Crystal record: K3Bi2PS6 (P-3m1)

This crystal was built from Ag3Bi2SbS6 (P3m1; itself made from AgBiS2 by substitution) by replacing Sb by P, then replacing Ag by Cu, then replacing Cu by K.

Method
We optimised the atoms and lattice with plane-wave PBE in GPAW, keeping the symmetry. We then ran the hybrid HSEsol (VASP) on the result.

Computing times, on virtual CPUs of a shared server
Method | k-points | One run
PBE (GPAW) | 8×8×2 | 4.2 min on 2 CPUs
r2SCAN (VASP) | 8×8×2 | not given
HSEsol (VASP) | 5×5×1 | not given
One run is the wall time to compute the 12-atom cell from scratch, at fixed geometry with those k-points, plus any analysis of its bands, orbitals and charges, which differs between methods.

A machine-learned potential finds that this structure, once disturbed, distorts and gains at least 93 meV per atom. The HSEsol k-mesh misses a band edge, which was reached by a step of 0.28 eV along the PBE bands. Spin-orbit coupling is left out of the properties listed below, though the crystal holds Bi. The formation energy's elemental references include orthorhombic P and the S8 molecule.

Structure
The crystal is trigonal (P-3m1). Its primitive cell in extended XYZ format, in Å:
12
Lattice="4.0226 0 0 -2.0113 3.4837 0 0 0 22.1594" pbc="T T T"
S 2.011 1.161 12.594
S 0 0 16.951
S 0 2.322 20.218
S 0 0 4.935
S 2.011 1.161 2.452
S 0 2.322 9.327
K 0 2.322 14.773
K 2.011 1.161 7.149
K 0 0 0.237
P 0 2.322 3.693
Bi 2.011 1.161 18.585
Bi 0 0 10.961

K has 6 S at 3.18 to 3.21 Å; Bi has 6 S at 2.84 Å; P has 6 S at 2.63 Å.

Properties
Method | Band gap (eV) | Formation energy (eV/atom) | Volume per atom (Å³)
PBE | 0.03 | −0.635 | 25.88
HSEsol | 0.48 | n/a | n/a

The machine-learned potential SevenNet-l3i5 has no result, as it relaxes the crystal to another structure.